Crystal record: Mg2Hf2ZrTiO10 (Cm)

This crystal was modelled from MgHfTiO5 (Amm2; itself made from MgTi2O5 by substitution) by replacing 50% of the Ti by Zr in an ordered pattern.

Method
PBEsol: plane-wave DFT (VASP), gave the structure
MACE-MPA-0: machine-learned potential, relaxed for itself
r2SCAN: meta-GGA DFT (VASP), at the PBEsol geometry

Computing times, on virtual CPUs of a shared server
Method | k-points | One run
PBEsol (VASP) | 3×7×7 | 3 min on 8 CPUs
r2SCAN (VASP) | 3×7×7 | 8.1 min on 8 CPUs
MACE-MPA-0 | n/a | under 1 s on 1 CPU
One run is the wall time to compute the 16-atom cell from scratch, at fixed geometry with those k-points, plus any analysis of its bands, orbitals and charges, which differs between methods.

Structure
Monoclinic, Cm (No. 8), with a = 10.148 Å, b = 3.906 Å, c = 10.263 Å, β = 91.1°
O 2a (0.6929, 0, 0.6787), 2a (0.3055, 0, 0.8191), 2a (0.3082, 0, 0.1905), 2a (0.6906, 0, 0.3150), 2a (0.9442, 0, 0.6350), 2a (0.0497, 0, 0.8637), 2a (0.2261, 0, 0.4900), 2a (0.7741, 0, 0.0033), 2a (0.9652, 0, 0.3680), 2a (0.0532, 0, 0.1429)
Mg 2a (0.8085, 0, 0.4928), 2a (0.1878, 0, 0.0034)
Zr 2a (0.1334, 0, 0.6759)
Ti 2a (0.1357, 0, 0.3155)
Hf 2a (0.8617, 0, 0.8188), 2a (0.8631, 0, 0.1874)

Stability
At 0 K, MACE-MPA-0 finds no imaginary vibration in a supercell of 64 atoms. Its PBEsol energy of mixing from MgHfTiO5 and MgHfZrO5 in the Amm2 structure is +3 meV/atom.

Properties
Method | Band gap (eV) | Formation energy (eV/atom) | Volume per atom (Å³) | Bulk modulus (GPa)
PBEsol | 3.34 | −3.313 | 12.71 | n/a
MACE-MPA-0 | n/a | −3.355 | 13.22 | 133
r2SCAN | 3.80 | n/a | n/a | n/a

In PBEsol the gap is nearly direct; the valence edge is mainly O p; the conduction edge is mainly Ti d.